Relaxed structures: PtS

A uniaxial stress strained PtS along [001]. Positive strain is tensile. The atoms and the rest of the lattice relaxed, so that the only stress is the imposed one.

PtS (P42/mmc), -0.75% uniaxial strain along [001], relaxed in PBEsol (Quantum ESPRESSO):
{"group": "P4_2/mmc", "cell": {"a": 3.483, "c": 6.021}, "sites": [["Pt", "2c", 0, 0.5, 0], ["S", "2e", 0, 0, 0.25]]}

PtS (P42/mmc), -0.75% uniaxial strain along [001], relaxed in PBE (VASP):
{"group": "P4_2/mmc", "cell": {"a": 3.541, "c": 6.063}, "sites": [["Pt", "2c", 0, 0.5, 0], ["S", "2e", 0, 0, 0.25]]}

PtS (P42/mmc), -0.75% uniaxial strain along [001], relaxed in revTPSS (VASP):
{"group": "P4_2/mmc", "cell": {"a": 3.493, "c": 6.084}, "sites": [["Pt", "2c", 0, 0.5, 0], ["S", "2e", 0, 0, 0.25]]}

PtS (P42/mmc), -0.75% uniaxial strain along [001], relaxed in LDA (SIESTA):
{"group": "P4_2/mmc", "cell": {"a": 3.456, "c": 6.04}, "sites": [["Pt", "2c", 0, 0.5, 0], ["S", "2e", 0, 0, 0.25]]}

PtS (P42/mmc), -1.5% uniaxial strain along [001], relaxed in PBEsol (Quantum ESPRESSO):
{"group": "P4_2/mmc", "cell": {"a": 3.497, "c": 5.975}, "sites": [["Pt", "2c", 0, 0.5, 0], ["S", "2e", 0, 0, 0.25]]}

PtS (P42/mmc), -1.5% uniaxial strain along [001], relaxed in PBE (VASP):
{"group": "P4_2/mmc", "cell": {"a": 3.554, "c": 6.017}, "sites": [["Pt", "2c", 0, 0.5, 0], ["S", "2e", 0, 0, 0.25]]}

PtS (P42/mmc), -1.5% uniaxial strain along [001], relaxed in revTPSS (VASP):
{"group": "P4_2/mmc", "cell": {"a": 3.506, "c": 6.039}, "sites": [["Pt", "2c", 0, 0.5, 0], ["S", "2e", 0, 0, 0.25]]}

PtS (P42/mmc), -2.25% uniaxial strain along [001], relaxed in PBEsol (Quantum ESPRESSO):
{"group": "P4_2/mmc", "cell": {"a": 3.51, "c": 5.93}, "sites": [["Pt", "2c", 0, 0.5, 0], ["S", "2e", 0, 0, 0.25]]}

PtS (P42/mmc), -2.25% uniaxial strain along [001], relaxed in PBE (VASP):
{"group": "P4_2/mmc", "cell": {"a": 3.567, "c": 5.971}, "sites": [["Pt", "2c", 0, 0.5, 0], ["S", "2e", 0, 0, 0.25]]}

PtS (P42/mmc), -2.25% uniaxial strain along [001], relaxed in revTPSS (VASP):
{"group": "P4_2/mmc", "cell": {"a": 3.52, "c": 5.993}, "sites": [["Pt", "2c", 0, 0.5, 0], ["S", "2e", 0, 0, 0.25]]}

PtS (P42/mmc), -2.25% uniaxial strain along [001], relaxed in LDA (SIESTA):
{"group": "P4_2/mmc", "cell": {"a": 3.482, "c": 5.949}, "sites": [["Pt", "2c", 0, 0.5, 0], ["S", "2e", 0, 0, 0.25]]}

PtS (P42/mmc), -2.25% uniaxial strain along [001], other dimensions held, relaxed in PBEsol (Quantum ESPRESSO):
{"group": "P4_2/mmc", "cell": {"a": 3.47, "c": 5.93}, "sites": [["Pt", "2c", 0, 0.5, 0], ["S", "2e", 0, 0, 0.25]]}

PtS (P42/mmc), -2.25% uniaxial strain along [001], other dimensions held, relaxed in PBE (VASP):
{"group": "P4_2/mmc", "cell": {"a": 3.529, "c": 5.971}, "sites": [["Pt", "2c", 0, 0.5, 0], ["S", "2e", 0, 0, 0.25]]}

PtS (P42/mmc), -2.25% uniaxial strain along [001], other dimensions held, relaxed in revTPSS (VASP):
{"group": "P4_2/mmc", "cell": {"a": 3.48, "c": 5.993}, "sites": [["Pt", "2c", 0, 0.5, 0], ["S", "2e", 0, 0, 0.25]]}

PtS (P42/mmc), -2.25% uniaxial strain along [001], other dimensions held, relaxed in LDA (SIESTA):
{"group": "P4_2/mmc", "cell": {"a": 3.442, "c": 5.949}, "sites": [["Pt", "2c", 0, 0.5, 0], ["S", "2e", 0, 0, 0.25]]}
